Relaxed structures: CdZn2O3

In CdZn2O3, a fraction x of the Zn atoms was replaced by Mg. Every composition used one cell of 12 atoms with 4 of these sites, and the atoms and the lattice relaxed.

CdZn2O3 (Cm), relaxed in PBE (VASP):
{"group": "Cm", "cell": {"a": 12.515, "b": 3.385, "c": 8.064, "beta": 104.05}, "sites": [["Cd", "2a", 0.0592, 0, 0.6027], ["Cd", "2a", 0.4379, 0, 0.9008], ["O", "2a", 0.0235, 0.5, 0.1781], ["O", "2a", 0.0777, 0.5, 0.7815], ["O", "2a", 0.1948, 0, 0.4698], ["O", "2a", 0.2407, 0, 0.0956], ["O", "2a", 0.3281, 0.5, 0.801], ["O", "2a", 0.3965, 0.5, 0.414], ["Zn", "2a", 0.1168, 0, 0.2226], ["Zn", "2a", 0.2205, 0.5, 0.9506], ["Zn", "2a", 0.2786, 0.5, 0.546], ["Zn", "2a", 0.3863, 0, 0.2767]]}

Cd2MgZn3O6 (Cm), relaxed in PBE (VASP):
{"group": "Cm", "cell": {"a": 12.502, "b": 3.391, "c": 8.031, "beta": 103.98}, "sites": [["Cd", "2a", 0.0584, 0, 0.6022], ["Cd", "2a", 0.4381, 0, 0.8982], ["Mg", "2a", 0.2204, 0.5, 0.9521], ["O", "2a", 0.0241, 0.5, 0.1778], ["O", "2a", 0.079, 0.5, 0.7818], ["O", "2a", 0.1955, 0, 0.4711], ["O", "2a", 0.2401, 0, 0.0927], ["O", "2a", 0.3272, 0.5, 0.8038], ["O", "2a", 0.3961, 0.5, 0.4131], ["Zn", "2a", 0.1175, 0, 0.2232], ["Zn", "2a", 0.279, 0.5, 0.548], ["Zn", "2a", 0.3852, 0, 0.2752]]}

CdMgZnO3 (Cm), relaxed in PBE (VASP):
{"group": "Cm", "cell": {"a": 12.489, "b": 3.392, "c": 8.002, "beta": 103.76}, "sites": [["Cd", "2a", 0.0569, 0, 0.6008], ["Cd", "2a", 0.4383, 0, 0.8986], ["Mg", "2a", 0.2217, 0.5, 0.9519], ["Mg", "2a", 0.2766, 0.5, 0.5461], ["O", "2a", 0.0245, 0.5, 0.1782], ["O", "2a", 0.0801, 0.5, 0.7813], ["O", "2a", 0.196, 0, 0.4727], ["O", "2a", 0.2408, 0, 0.0929], ["O", "2a", 0.328, 0.5, 0.8015], ["O", "2a", 0.3942, 0.5, 0.4144], ["Zn", "2a", 0.118, 0, 0.2248], ["Zn", "2a", 0.3857, 0, 0.2761]]}

CdMg2O3 (Cm), relaxed in PBE (VASP):
{"group": "Cm", "cell": {"a": 12.366, "b": 3.389, "c": 8.025, "beta": 103.19}, "sites": [["Cd", "2a", 0.0572, 0, 0.6008], ["Cd", "2a", 0.4385, 0, 0.9011], ["Mg", "2a", 0.1152, 0, 0.2241], ["Mg", "2a", 0.2215, 0.5, 0.9519], ["Mg", "2a", 0.2778, 0.5, 0.5476], ["Mg", "2a", 0.3848, 0, 0.2782], ["O", "2a", 0.0234, 0.5, 0.1786], ["O", "2a", 0.0806, 0.5, 0.7804], ["O", "2a", 0.1969, 0, 0.4676], ["O", "2a", 0.2405, 0, 0.0953], ["O", "2a", 0.3288, 0.5, 0.801], ["O", "2a", 0.3955, 0.5, 0.4127]]}
